Trigonal Hf2TaS3Se3 from first principles

The starting structure is that of HfSe2 (P-3m1), with 1/2 of the Se replaced by S and 1/3 of the Hf replaced by Ta in one ordered arrangement.

r2SCAN+D3(BJ): meta-GGA DFT (our DFT code), gave the structure
rVV10: plane-wave DFT (our DFT code), relaxed for itself
HSEsol+SOC: hybrid DFT (our DFT code), at the r2SCAN+D3(BJ) geometry

Computing times, on virtual CPUs of a shared AMD EPYC server
Method | k-points | One run
r2SCAN+D3(BJ) (our DFT code) | 7×7×7 | 2.9 min on 1 CPU
r2SCAN+D3(BJ) (GPAW) | 7×7×7 | not given
rVV10 (our DFT code) | 7×7×7 | 1.7 min on 1 CPU
r2SCAN+rVV10 (VASP) | 7×7×7 | not given
r2SCAN-L (VASP) | 7×7×7 | not given
HSE06+D3(BJ) (our DFT code) | 7×7×7 | 2.2 min on 12 CPUs
HSEsol+SOC (our DFT code) | 7×7×7 | 13 min on 16 CPUs
One run is the wall time to compute the 9-atom cell from scratch, at fixed geometry with those k-points, plus any analysis of its bands, orbitals and charges, which differs between methods.

The formation energy's elemental references include the S8 molecule. HSEsol+SOC tends to make a metal's bands too wide and its moments too large, so a GGA is often nearer to measurement. HSEsol is HSE06's screened hybrid on PBEsol in place of PBE. The density of states is a broadened average over interpolated bands, and can be 20% or more from the value at the Fermi level itself.

The crystal is trigonal (R3). Its primitive cell in extended XYZ format, in Å:
9
Lattice="3.1072 1.794 6.0562 -3.1072 1.794 6.0562 0 -3.5879 6.0562" pbc="T T T"
S -1.006 -1.741 7.552
S 2.011 -0.001 7.552
S -1.005 1.742 7.552
Se 1.019 -1.825 10.547
Se -2.09 0.031 10.547
Se 1.071 1.795 10.547
Hf 0 0 0.08
Hf 0 0 12.191
Ta 0 0 6.106

At 0 K, rVV10 finds no imaginary vibration at the zone centre.

Property | Method and value
Formation energy (eV/atom) | r2SCAN+D3(BJ) gives −1.470, rVV10 gives −1.269
Volume per atom (Å³) | r2SCAN+D3(BJ) gives 22.51, rVV10 gives 23.07
Density of states at E_F (states/eV per atom) | r2SCAN+D3(BJ) gives 0.40, rVV10 gives 0.43, HSEsol+SOC gives 0.33
Highest phonon at Γ (cm⁻¹) | rVV10 gives 311

It has no band gap in r2SCAN+D3(BJ), and the states at the Fermi level are mainly Ta d and Hf d. It has none in HSE06+D3(BJ) or HSEsol+SOC either.